Relaxed structures: SnSi3

In SnSi3, one Sn atom in 8 was replaced by Ga or Bi. All runs used one cell of 32 atoms, in which the atoms and the lattice relaxed.

SnSi3 (P21/m), relaxed in r2SCAN:
{"group": "P2_1/m", "cell": {"a": 6.666, "b": 3.952, "c": 7.053, "beta": 90.23}, "sites": [["Si", "2e", 0.0384, 0.25, 0.91], ["Si", "2e", 0.067, 0.75, 0.4213], ["Si", "2e", 0.4287, 0.75, 0.4358], ["Sn", "2e", 0.4212, 0.25, 0.8918]]}

Ga substituting for Sn in SnSi3 (P21/m), 1 in 8, relaxed in r2SCAN:
32
Lattice="-6.6615 0 7.03 6.6706 0 7.039 -6.666 7.8013 -0.0045" pbc="T T T"
Si -6.412 6.823 0.626
Si -0.436 2.925 2.941
Si -7.116 6.826 2.957
Si -2.841 2.925 3.052
Si -3.802 0.986 3.99
Si 2.859 0.993 3.955
Si -3.802 4.865 3.99
Si 0.451 0.978 4.072
Si -6.211 4.869 4.061
Sn -9.446 4.899 6.245
Sn 3.886 0.952 6.254
Sn -2.842 1.165 6.327
Sn -2.842 4.686 6.327
Si -6.898 0.991 6.396
Si -0.281 0.983 6.394
Si -6.898 4.86 6.396
Si -0.281 4.868 6.394
Si -6.29 2.925 7.673
Si 0.277 2.925 7.668
Si -6.408 6.83 7.661
Sn 2.82 2.925 7.792
Sn -3.852 6.78 7.788
Sn -10.518 6.873 7.783
Ga -3.918 2.925 7.888
Si -2.879 2.925 9.99
Si -0.466 2.925 9.984
Si -7.112 6.826 9.991
Si -9.519 6.822 10.102
Si -2.853 6.83 10.107
Si -3.802 4.858 10.985
Si 0.46 0.981 11.1
Si -6.21 4.872 11.101

Ga substituting for Sn in SnSi3 (P21/m), 1 in 8, relaxed in PBEsol:
32
Lattice="-6.6352 0 7.0543 6.6503 0 7.0691 -6.6427 7.6929 -0.0074" pbc="T T T"
Si -6.406 6.733 0.636
Si -2.826 2.885 3.047
Si -0.438 2.885 2.952
Si -7.084 6.734 2.961
Si -3.805 0.974 3.977
Si 2.841 0.977 3.982
Si -3.805 4.796 3.977
Si 0.449 0.967 4.089
Si -6.195 4.804 4.076
Sn 3.87 0.884 6.277
Sn -2.8 1.237 6.297
Sn -2.8 4.533 6.297
Sn -9.415 4.885 6.262
Si -0.245 0.974 6.409
Si -6.868 4.797 6.402
Si -0.245 4.796 6.409
Si -6.314 2.885 7.706
Si 0.286 2.885 7.712
Si -6.398 6.729 7.698
Sn 2.828 2.885 7.815
Sn -3.842 6.601 7.839
Sn -10.485 6.862 7.831
Ga -3.956 2.885 8.005
Si -0.443 2.885 10.018
Si -7.076 6.729 10.023
Si -2.836 2.885 10.067
Si -9.466 6.735 10.144
Si -2.823 6.728 10.151
Si -3.794 4.793 11.037
Si 0.456 0.965 11.145
Si -6.186 4.802 11.143
Si -0.217 0.973 13.471

Bi substituting for Sn in SnSi3 (P21/m), 1 in 8, relaxed in r2SCAN:
32
Lattice="-6.6333 0 7.0621 6.6779 0 7.1047 -6.6556 7.938 -0.0213" pbc="T T T"
Si -6.407 6.945 0.621
Si -0.429 2.977 2.992
Si -7.085 6.948 2.963
Si -2.843 2.977 3.067
Si -3.798 0.998 3.957
Si 2.863 0.977 4.015
Si -3.798 4.956 3.957
Si 0.456 0.991 4.103
Si -6.204 4.965 4.078
Sn -2.761 0.89 6.256
Sn 3.864 0.989 6.338
Sn -9.447 4.964 6.295
Sn -2.761 5.063 6.256
Si -0.214 0.992 6.446
Si -6.889 4.974 6.419
Si -0.214 4.961 6.446
Si -6.461 2.977 7.688
Si 0.264 2.977 7.728
Si -6.384 6.946 7.704
Bi -3.799 2.977 7.818
Sn -10.488 6.939 7.832
Sn 2.828 2.977 7.85
Sn -3.832 6.952 7.853
Si -7.063 6.944 10.046
Si -0.402 2.977 10.082
Si -9.471 6.945 10.143
Si -2.815 6.947 10.164
Si -2.802 2.977 10.262
Si -3.771 4.977 11.077
Si 0.474 0.988 11.183
Si -6.178 4.962 11.165
Si -0.211 0.98 13.524

Bi substituting for Sn in SnSi3 (P21/m), 1 in 8, relaxed in PBEsol:
32
Lattice="-6.6066 0 7.0966 6.6524 0 7.1406 -6.6295 7.815 -0.022" pbc="T T T"
Si -6.405 6.836 0.637
Si -0.415 2.931 3.003
Si -7.051 6.839 2.975
Si -2.811 2.931 3.089
Si -3.798 0.983 3.965
Si 2.833 0.959 4.027
Si -3.798 4.879 3.965
Si 0.446 0.974 4.13
Si -6.184 4.887 4.102
Sn -2.74 0.848 6.251
Sn 3.869 0.983 6.335
Sn -9.39 4.879 6.291
Sn -2.74 5.014 6.251
Si -6.834 4.895 6.44
Si -0.197 0.976 6.465
Si -0.197 4.885 6.465
Si -6.443 2.931 7.741
Si 0.232 2.931 7.779
Si -6.382 6.84 7.756
Bi -3.775 2.931 7.874
Sn 2.795 2.931 7.925
Sn -10.462 6.819 7.903
Sn -3.832 6.857 7.925
Si -0.398 2.931 10.133
Si -7.028 6.837 10.094
Si -9.416 6.837 10.201
Si -2.787 6.839 10.223
Si -2.779 2.931 10.325
Si -3.774 4.902 11.124
Si 0.468 0.974 11.243
Si -6.161 4.887 11.226
Si -0.182 0.966 13.58
